Relaxed structures: SnO

The amount of Sb in a sheet of SnO was varied, by putting it in place of one Sn atom in cells of 36, 16 and 8 atoms. In each cell the atoms and the in-plane lattice relaxed.

Sb substituting for Sn in a sheet of SnO, 5.56% Sb, relaxed in PBEsol (GPAW):
36
Lattice="11.2779 0 0 0 11.2779 0 0 0 15.3239" pbc="T T F"
Sn 5.624 0 6.453
Sn 9.413 0 6.453
Sn 1.88 3.745 6.453
Sn 5.633 3.753 6.471
Sn 9.405 3.753 6.471
Sn 1.88 7.533 6.453
Sn 5.633 7.525 6.471
Sn 9.405 7.525 6.471
Sb 1.88 0 6.611
O 7.519 0 7.615
O 5.627 1.864 7.649
O 9.41 1.864 7.649
O 0.016 3.747 7.649
O 3.743 3.747 7.649
O 7.519 3.749 7.65
O 1.88 5.639 7.615
O 5.629 5.639 7.65
O 9.408 5.639 7.65
O 0.016 7.531 7.649
O 3.743 7.531 7.649
O 7.519 7.529 7.65
O 5.627 9.414 7.649
O 9.41 9.414 7.649
O 0.053 0 7.71
O 3.707 0 7.71
O 1.88 1.827 7.71
O 1.88 9.451 7.71
Sn 7.519 1.858 8.82
Sn 0.021 5.639 8.82
Sn 3.738 5.639 8.82
Sn 7.519 5.639 8.827
Sn 7.519 9.42 8.82
Sn 3.788 1.908 8.887
Sn 11.249 1.908 8.887
Sn 3.788 9.369 8.887
Sn 11.249 9.369 8.887

Sb substituting for Sn in a sheet of SnO, 12.5% Sb, relaxed in PBEsol (GPAW):
16
Lattice="7.514 0 0 0 7.514 0 0 0 15.3239" pbc="T T F"
Sn 5.636 0 6.441
Sn 1.879 3.757 6.441
Sn 5.636 3.757 6.466
Sb 1.879 0 6.599
O 0.052 0 7.635
O 3.705 0 7.635
O 1.879 1.827 7.635
O 1.879 5.687 7.635
O 5.636 1.852 7.65
O 0.027 3.757 7.65
O 3.73 3.757 7.65
O 5.636 5.662 7.65
Sn 3.786 1.908 8.876
Sn 7.485 1.908 8.876
Sn 3.786 5.606 8.876
Sn 7.485 5.606 8.876

Sb substituting for Sn in a sheet of SnO, 25% Sb, relaxed in PBEsol (GPAW) (doubtful):
8
Lattice="-3.7714 3.7714 0 -3.7714 -3.7714 0 0 0 15.3239" pbc="T T F"
Sn -1.886 0 6.419
Sb -5.657 0 6.586
O -5.657 -1.859 7.629
O -7.516 0 7.629
O -3.799 0 7.629
O -5.657 1.859 7.629
Sn -3.771 -1.886 8.887
Sn -3.771 1.886 8.887
